Relaxed structures: ZrSi3C4

In ZrSi3C4, every Zr atom was replaced by Ti, Hf or Ta. Each began in the structure of ZrSi3C4, and the atoms and the lattice relaxed within its symmetry.

TiSi3C4 (P3m1), relaxed in PBEsol (VASP):
{"group": "P3m1", "cell": {"a": 3.135, "c": 10.31}, "sites": [["C", "1a", 0, 0, 0.003], ["C", "1a", 0, 0, 0.4878], ["C", "1b", "1/3", "2/3", 0.2454], ["C", "1c", "2/3", "1/3", 0.763], ["Si", "1a", 0, 0, 0.1881], ["Si", "1b", "1/3", "2/3", 0.4318], ["Si", "1c", "2/3", "1/3", 0.9438], ["Ti", "1a", 0, 0, 0.689]]}

TiSi3C4 (P3m1), held on the lattice of ZrSi3C4, relaxed in PBEsol (VASP):
{"group": "P3m1", "cell": {"a": 3.19, "c": 10.644}, "sites": [["C", "1a", 0, 0, 0.0035], ["C", "1a", 0, 0, 0.488], ["C", "1b", "1/3", "2/3", 0.2454], ["C", "1c", "2/3", "1/3", 0.7639], ["Si", "1a", 0, 0, 0.1875], ["Si", "1b", "1/3", "2/3", 0.4309], ["Si", "1c", "2/3", "1/3", 0.9438], ["Ti", "1a", 0, 0, 0.6891]]}
